Relaxed structures: VFeCoGa

One point defect at a time was put into VFeCoGa: Co vacancy; Ga vacancy. The perfect cell has 32 atoms. Its lattice was held, and the atoms relaxed.

VFeCoGa (F-43m), spin-polarized, relaxed in r2SCAN+rVV10:
{"group": "F-43m", "cell": {"a": 5.686}, "sites": [["Co", "4c", 0.25, 0.25, 0.25], ["Fe", "4d", 0.25, 0.25, 0.75], ["Ga", "4b", 0, 0, 0.5], ["V", "4a", 0, 0, 0]]}

A neutral Co vacancy in VFeCoGa (F-43m), 32-atom cell, spin-polarized, relaxed in r2SCAN (doubtful):
{"group": "F-43m", "cell": {"a": 11.413}, "sites": [["Co", "4b", 0, 0, 0.5], ["Co", "24g", 0.0012, 0.25, 0.75], ["Fe", "4c", 0.25, 0.25, 0.25], ["Fe", "4d", 0.25, 0.25, 0.75], ["Fe", "24f", 0, 0, 0.2522], ["Ga", "16e", 0.1199, 0.1199, 0.8801], ["Ga", "16e", 0.1251, 0.1251, 0.3749], ["V", "16e", 0.1218, 0.1218, 0.1218], ["V", "16e", 0.1262, 0.1262, 0.6262]]}

A neutral Co vacancy in VFeCoGa (F-43m), 32-atom cell, spin-polarized, relaxed in PBEsol:
{"group": "F-43m", "cell": {"a": 11.328}, "sites": [["Co", "4b", 0, 0, 0.5], ["Co", "24g", 0.0013, 0.25, 0.75], ["Fe", "4c", 0.25, 0.25, 0.25], ["Fe", "4d", 0.25, 0.25, 0.75], ["Fe", "24f", 0, 0, 0.2528], ["Ga", "16e", 0.1196, 0.1196, 0.8804], ["Ga", "16e", 0.1259, 0.1259, 0.3741], ["V", "16e", 0.1215, 0.1215, 0.1215], ["V", "16e", 0.126, 0.126, 0.626]]}

A neutral Co vacancy in VFeCoGa (F-43m), 32-atom cell, spin-polarized, relaxed in r2SCAN+rVV10 (doubtful):
{"group": "F-43m", "cell": {"a": 11.371}, "sites": [["Co", "4b", 0, 0, 0.5], ["Co", "24g", 0.0016, 0.25, 0.75], ["Fe", "4c", 0.25, 0.25, 0.25], ["Fe", "4d", 0.25, 0.25, 0.75], ["Fe", "24f", 0, 0, 0.2518], ["Ga", "16e", 0.121, 0.121, 0.879], ["Ga", "16e", 0.1259, 0.1259, 0.3741], ["V", "16e", 0.1223, 0.1223, 0.1223], ["V", "16e", 0.1252, 0.1252, 0.6252]]}

A neutral Ga vacancy in VFeCoGa (F-43m), 32-atom cell, spin-polarized, relaxed in r2SCAN (doubtful):
{"group": "F-43m", "cell": {"a": 11.413}, "sites": [["Co", "16e", 0.1222, 0.1222, 0.3778], ["Co", "16e", 0.1243, 0.1243, 0.8757], ["Fe", "16e", 0.1244, 0.1244, 0.1244], ["Fe", "16e", 0.1404, 0.1404, 0.6404], ["Ga", "4c", 0.25, 0.25, 0.25], ["Ga", "24f", 0, 0, 0.251], ["V", "4a", 0, 0, 0], ["V", "4b", 0, 0, 0.5], ["V", "24g", 0.0029, 0.25, 0.25]]}

A neutral Ga vacancy in VFeCoGa (F-43m), 32-atom cell, spin-polarized, relaxed in PBEsol:
{"group": "F-43m", "cell": {"a": 11.328}, "sites": [["Co", "16e", 0.125, 0.125, 0.375], ["Co", "16e", 0.1289, 0.1289, 0.8711], ["Fe", "16e", 0.1244, 0.1244, 0.1244], ["Fe", "16e", 0.1301, 0.1301, 0.6301], ["Ga", "4c", 0.25, 0.25, 0.25], ["Ga", "24f", 0, 0, 0.2505], ["V", "4a", 0, 0, 0], ["V", "4b", 0, 0, 0.5], ["V", "24g", 0.0034, 0.25, 0.75]]}

A neutral Ga vacancy in VFeCoGa (F-43m), 32-atom cell, spin-polarized, relaxed in r2SCAN+rVV10 (doubtful):
{"group": "F-43m", "cell": {"a": 11.371}, "sites": [["Co", "16e", 0.1239, 0.1239, 0.3761], ["Co", "16e", 0.1244, 0.1244, 0.8756], ["Fe", "16e", 0.1244, 0.1244, 0.1244], ["Fe", "16e", 0.1404, 0.1404, 0.6404], ["Ga", "4c", 0.25, 0.25, 0.25], ["Ga", "24f", 0, 0, 0.2519], ["V", "4a", 0, 0, 0], ["V", "4b", 0, 0, 0.5], ["V", "24g", 0.0017, 0.25, 0.25]]}
